Relaxed structures: GeSb2S4

In GeSb2S4, every Sb atom was replaced by Sc, Ga or Y. Each began in the structure of GeSb2S4, and the atoms and the lattice relaxed within its symmetry.

GeGa2S4 (I-4m2), unstable to distortion according to a learned potential, relaxed in PBE (VASP):
{"group": "I-4m2", "cell": {"a": 5.24, "c": 9.891}, "sites": [["Ga", "2b", 0, 0, 0.5], ["Ga", "2d", 0, 0.5, 0.75], ["Ge", "2a", 0, 0, 0], ["S", "4e", 0, 0, 0.2585], ["S", "4f", 0, 0.5, 0.5117]]}

GeY2S4 (I-4m2), unstable to distortion according to a learned potential, relaxed in PBE (VASP):
{"group": "I-4m2", "cell": {"a": 5.5, "c": 10.999}, "sites": [["Ge", "2a", 0, 0, 0], ["S", "4e", 0, 0, 0.2536], ["S", "4f", 0, 0.5, 0.5038], ["Y", "2b", 0, 0, 0.5], ["Y", "2d", 0, 0.5, 0.75]]}

GeGa2S4 (I-4m2), held on the lattice of GeSb2S4, relaxed in PBE (VASP):
{"group": "I-4m2", "cell": {"a": 5.494, "c": 10.889}, "sites": [["Ga", "2b", 0, 0, 0.5], ["Ga", "2d", 0, 0.5, 0.75], ["Ge", "2a", 0, 0, 0], ["S", "4e", 0, 0, 0.2832], ["S", "4f", 0, 0.5, 0.5331]]}
